Relaxed structures: Cu2ZnGeTe4

The amount of Cd in Cu2ZnGeTe4 was varied, by putting it in place of one Cu atom (site 2 of 2) in cells of 40 and 16 atoms. In each cell the atoms and the lattice relaxed.

Cu2ZnGeTe4 (I-4), relaxed in WC (Quantum ESPRESSO):
{"group": "I-4", "cell": {"a": 5.99, "c": 11.93}, "sites": [["Cu", "2a", 0, 0, 0], ["Cu", "2d", 0, 0.5, 0.75], ["Ge", "2c", 0, 0.5, 0.25], ["Te", "8g", 0.2368, 0.7491, 0.8769], ["Zn", "2b", 0, 0, 0.5]]}

Cu2ZnGeTe4 (I-4), relaxed in vdW-DF3-opt1 (Quantum ESPRESSO):
{"group": "I-4", "cell": {"a": 6.009, "c": 11.968}, "sites": [["Cu", "2a", 0, 0, 0], ["Cu", "2d", 0, 0.5, 0.75], ["Ge", "2c", 0, 0.5, 0.25], ["Te", "8g", 0.237, 0.7491, 0.8769], ["Zn", "2b", 0, 0, 0.5]]}

Cu2ZnGeTe4 (I-4), relaxed in LDA (SIESTA):
{"group": "I-4", "cell": {"a": 5.945, "c": 11.82}, "sites": [["Cu", "2a", 0, 0, 0], ["Cu", "2d", 0, 0.5, 0.75], ["Ge", "2c", 0, 0.5, 0.25], ["Te", "8g", 0.235, 0.747, 0.8778], ["Zn", "2b", 0, 0, 0.5]]}

Cd substituting for Cu (site 2 of 2) in Cu2ZnGeTe4 (I-4), 10% Cd, relaxed in r2SCAN (VASP):
{"group": "I-4", "cell": {"a": 13.595, "c": 12.052}, "sites": [["Cd", "2d", 0, 0.5, 0.75], ["Cu", "2a", 0, 0, 0], ["Cu", "8g", 0.1005, 0.7993, 0.2495], ["Cu", "8g", 0.1039, 0.2976, 0.4962], ["Ge", "2c", 0, 0.5, 0.25], ["Ge", "8g", 0.0999, 0.8045, 0.7529], ["Te", "8g", 0.0457, 0.154, 0.3751], ["Te", "8g", 0.0491, 0.6603, 0.6129], ["Te", "8g", 0.0544, 0.1445, 0.8775], ["Te", "8g", 0.055, 0.6526, 0.1238], ["Te", "8g", 0.245, 0.2477, 0.6248], ["Zn", "2b", 0, 0, 0.5], ["Zn", "8g", 0.0991, 0.2961, 0.0043]]}

Cd substituting for Cu (site 2 of 2) in Cu2ZnGeTe4 (I-4), 10% Cd, relaxed in PBEsol (VASP):
{"group": "I-4", "cell": {"a": 13.496, "c": 11.968}, "sites": [["Cd", "2d", 0, 0.5, 0.75], ["Cu", "2a", 0, 0, 0], ["Cu", "8g", 0.1005, 0.7991, 0.2497], ["Cu", "8g", 0.1037, 0.2978, 0.4962], ["Ge", "2c", 0, 0.5, 0.25], ["Ge", "8g", 0.0999, 0.8046, 0.753], ["Te", "8g", 0.0448, 0.1547, 0.3758], ["Te", "8g", 0.0487, 0.6597, 0.612], ["Te", "8g", 0.0555, 0.1435, 0.8779], ["Te", "8g", 0.0556, 0.6535, 0.1234], ["Te", "8g", 0.2442, 0.2468, 0.6243], ["Zn", "2b", 0, 0, 0.5], ["Zn", "8g", 0.0991, 0.2958, 0.0041]]}

Cd substituting for Cu (site 2 of 2) in Cu2ZnGeTe4 (I-4), 10% Cd, relaxed in vdW-DF3-opt1 (Quantum ESPRESSO):
{"group": "I-4", "cell": {"a": 13.554, "c": 12.017}, "sites": [["Cd", "2d", 0, 0.5, 0.75], ["Cu", "2a", 0, 0, 0], ["Cu", "8g", 0.1004, 0.7991, 0.2498], ["Cu", "8g", 0.104, 0.2978, 0.4962], ["Ge", "2c", 0, 0.5, 0.25], ["Ge", "8g", 0.0997, 0.8044, 0.7528], ["Te", "8g", 0.0449, 0.1544, 0.376], ["Te", "8g", 0.0489, 0.6595, 0.6119], ["Te", "8g", 0.0553, 0.6535, 0.1234], ["Te", "8g", 0.0555, 0.1438, 0.8778], ["Te", "8g", 0.2445, 0.2469, 0.6243], ["Zn", "2b", 0, 0, 0.5], ["Zn", "8g", 0.0991, 0.2957, 0.0041]]}

Cd substituting for Cu (site 2 of 2) in Cu2ZnGeTe4 (I-4), 25% Cd, relaxed in r2SCAN (VASP):
16
Lattice="-3.0823 3.0804 -6.0642 3.0823 -3.0804 -6.0642 -6.1584 -6.1547 0" pbc="T T T"
Ge -6.16 -3.076 -8.966
Cd -3.081 0.002 -9.017
Te -4.474 -4.682 -7.598
Te -1.466 -1.665 -7.419
Zn -6.101 -6.082 -6.063
Cu -3.139 -3.114 -6.072
Cu -9.181 -3.038 -6.072
Zn -6.219 -0.07 -6.063
Te -4.495 -7.649 -4.613
Te -1.661 -4.663 -4.613
Te -7.639 -4.488 -4.63
Te -4.681 -1.664 -4.63
Ge -3.081 0.002 -3.156
Cu -6.16 -3.076 -3.097
Te -4.763 -4.55 -1.534
Te -1.614 -1.412 -1.355

Cd substituting for Cu (site 2 of 2) in Cu2ZnGeTe4 (I-4), 25% Cd, relaxed in PBEsol (VASP):
16
Lattice="-3.0565 3.0552 -6.019 3.0565 -3.0552 -6.019 -6.109 -6.1064 0" pbc="T T T"
Ge -6.11 -3.052 -8.882
Cd -3.055 0.001 -8.944
Te -4.42 -4.66 -7.533
Te -1.46 -1.66 -7.358
Zn -6.055 -6.042 -6.02
Cu -3.107 -3.099 -6.026
Zn -6.165 -0.062 -6.02
Te -4.463 -7.596 -4.578
Te -1.644 -4.619 -4.578
Te -7.575 -4.44 -4.609
Te -4.645 -1.664 -4.609
Cu -6.11 -3.052 -3.084
Ge -3.055 0.001 -3.145
Te -4.743 -4.499 -1.514
Te -1.594 -1.393 -1.339
Cu -6.056 -6.061 -0.007

Cd substituting for Cu (site 2 of 2) in Cu2ZnGeTe4 (I-4), 25% Cd, relaxed in WC (Quantum ESPRESSO):
16
Lattice="-3.0609 3.0592 -6.021 3.0609 -3.0592 -6.021 -6.1165 -6.1131 0" pbc="T T T"
Ge -6.118 -3.055 -8.88
Cd -3.06 0.001 -8.945
Te -4.426 -4.666 -7.534
Te -1.457 -1.66 -7.362
Zn -6.06 -6.05 -6.022
Cu -3.106 -3.099 -6.028
Zn -6.175 -0.06 -6.022
Te -4.47 -7.603 -4.577
Te -1.644 -4.626 -4.577
Te -7.586 -4.45 -4.614
Te -4.65 -1.661 -4.614
Cu -6.118 -3.055 -3.088
Ge -3.06 0.001 -3.149
Te -4.749 -4.503 -1.513
Te -1.602 -1.397 -1.341
Cu -6.068 -6.071 -0.007

Cd substituting for Cu (site 2 of 2) in Cu2ZnGeTe4 (I-4), 25% Cd, relaxed in vdW-DF3-opt1 (Quantum ESPRESSO):
16
Lattice="-3.0706 3.0689 -6.0447 3.0706 -3.0689 -6.0447 -6.1365 -6.1332 0" pbc="T T T"
Cd -3.069 0.001 -8.982
Ge -6.138 -3.065 -8.922
Te -4.444 -4.679 -7.564
Te -1.463 -1.662 -7.39
Cu -3.121 -3.106 -6.052
Cu -9.154 -3.025 -6.052
Zn -6.081 -6.068 -6.046
Zn -6.194 -0.063 -6.046
Te -4.486 -7.628 -4.597
Te -1.648 -4.64 -4.597
Te -7.609 -4.466 -4.628
Te -4.667 -1.665 -4.628
Ge -3.069 0.001 -3.157
Cu -6.138 -3.065 -3.097
Te -4.761 -4.52 -1.52
Te -1.605 -1.405 -1.346

Cd substituting for Cu (site 2 of 2) in Cu2ZnGeTe4 (I-4), 25% Cd, relaxed in LDA (SIESTA):
16
Lattice="-3.0359 3.0326 -5.9645 3.0359 -3.0326 -5.9645 -6.0628 -6.0562 0" pbc="T T T"
Cd -3.034 0.002 -8.858
Ge -6.065 -3.026 -8.792
Te -4.372 -4.639 -7.45
Te -1.458 -1.626 -7.286
Zn -0.055 -6.114 -5.964
Zn -6.003 -6.003 -5.964
Cu -3.08 -3.064 -5.972
Cu -9.05 -2.987 -5.972
Te -7.504 -4.402 -4.587
Te -4.626 -1.649 -4.587
Te -4.444 -7.556 -4.539
Te -1.614 -4.561 -4.539
Cu -6.065 -3.026 -3.064
Ge -3.034 0.002 -3.121
Te -4.722 -4.445 -1.485
Te -1.573 -1.402 -1.322
